Computed properties of Sn3Ge3Se5Te (P3m1)

The starting structure is that of GeSe (Fm-3m), with 1/6 of the Se replaced by Te and 1/2 of the Ge replaced by Sn in one ordered arrangement.

Structure relaxed by PBEsol in the program GPAW. Relaxed separately: the machine-learned potential MACE-MPA-0, r2SCAN (VASP) and SCAN+rVV10 (VASP).

Computing times, on virtual CPUs of a shared Intel Xeon server
Method | k-points | One run
PBEsol (GPAW) | 8×8×2 | 3.4 min on 2 CPUs
r2SCAN (VASP) | 8×8×2 | not given
SCAN+rVV10 (VASP) | 8×8×2 | not given
MACE-MPA-0 | n/a | under 1 s on 1 CPU
One run is the wall time to compute the 12-atom cell from scratch, at fixed geometry with those k-points, plus any analysis of its bands, orbitals and charges, which differs between methods.

Spin-orbit coupling is left out of the properties listed below, though the crystal holds Te. SCAN+rVV10 is the meta-GGA SCAN with nonlocal correlation for dispersion forces. SCAN+rVV10 typically makes a semiconductor's gap 0.8 eV too narrow.

The crystal is trigonal (P3m1). Its primitive cell in extended XYZ format, in Å:
12
Lattice="4.0927 0 0 -2.0463 3.5444 0 0 0 20.3548" pbc="T T T"
Ge 0 2.363 3.209
Ge 0 2.363 13.842
Ge 2.046 1.181 16.924
Se 2.046 1.181 1.525
Se 0 2.363 8.582
Se 2.046 1.181 12.143
Se 0 0 15.226
Se 0 2.363 18.319
Sn 0 0 20.25
Sn 2.046 1.181 6.957
Sn 0 0 10.518
Te 0 0 4.811

Property | Method and value
Band gap (eV) | r2SCAN gives 0.30, SCAN+rVV10 gives 0.25
Formation energy (eV/atom) | PBEsol gives −0.309, MACE-MPA-0 gives −0.300, r2SCAN gives −0.252, SCAN+rVV10 gives −0.253
Volume per atom (Å³) | PBEsol gives 24.61, MACE-MPA-0 gives 26.74, r2SCAN gives 26.52, SCAN+rVV10 gives 25.68
Bulk modulus (GPa) | MACE-MPA-0 gives 27
Harmonic-mean electron mass (m_e) | r2SCAN gives 0.343
Harmonic-mean hole mass (m_e) | r2SCAN gives 0.47

At 0 K, MACE-MPA-0 finds no imaginary vibration in a supercell of 48 atoms.